NiPtRu6 (P4/nmm)

This crystal was derived from PtCu3 (I4/mmm) by making a 2 + 2 superlattice of Pt and Ni (001) planes, then replacing Cu by Ru.

Method
We optimised the atoms and lattice with plane-wave r2SCAN in VASP, keeping the symmetry. For comparison we relaxed it with the machine-learned potential SevenNet-0.

Computing times, on virtual CPUs of a shared Intel Xeon server
Method | k-points | One run
r2SCAN (VASP) | 9×9×2 | not given
SevenNet-0 | n/a | 1.1 s on 1 CPU
PBEsol+DMFT (w2dynamics) | 10×10×2 | 19 min on 16 CPUs
One run is the wall time to compute the 16-atom cell from scratch, at fixed geometry with those k-points, plus any analysis of its bands, orbitals and charges, which differs between methods. DMFT's k-points and times are for primitive cells, which can have fewer atoms, and one run covers its bands and all the iterations of its loop.

The properties listed below are for a state with no moment on Ni. The density of states is a broadened average over interpolated bands, and can be 20% or more from the value at the Fermi level itself.

Structure
The crystal is tetragonal (P4/nmm). Its primitive cell in POSCAR format:
NiPtRu6
1.0
3.7691 0 0
0 3.7691 0
0 0 15.1561
Ru Ni Pt
12 2 2
Direct
0.5 0 0.0064
0 0.5 0.4936
0 0.5 0.0064
0.5 0 0.4936
0.5 0 0.25
0 0.5 0.75
0 0.5 0.25
0.5 0 0.75
0 0 0.3706
0.5 0.5 0.8741
0.5 0.5 0.1294
0 0 0.6259
0 0 0.1248
0.5 0.5 0.3752
0.5 0.5 0.6184
0 0 0.8816

Stability
At 0 K, SevenNet-0 finds it unstable, with imaginary vibration at the zone centre (down to 120i cm⁻¹). In r2SCAN it is unstable against its elements.

Properties
Property | r2SCAN | SevenNet-0
Formation energy (eV/atom) | 0.126 | 0.054
Volume per atom (Å³) | 13.46 | 13.91
Density of states within 0.4 eV of E_F (states/eV per atom) | 1.12 | n/a

It has no band gap in r2SCAN, and the states at the Fermi level are mainly Ru d. Dynamical mean-field theory (PBEsol+DMFT in w2dynamics; U = 8.5 eV and J = 0.93 eV on Ni d; U = 4.7 eV and J = 0.62 eV on Ru d) describes the paramagnet at 600 K. Such results depend on U and J. The paramagnet is a Fermi liquid. It has a mass enhancement of 1.3 and no large unscreened d moment.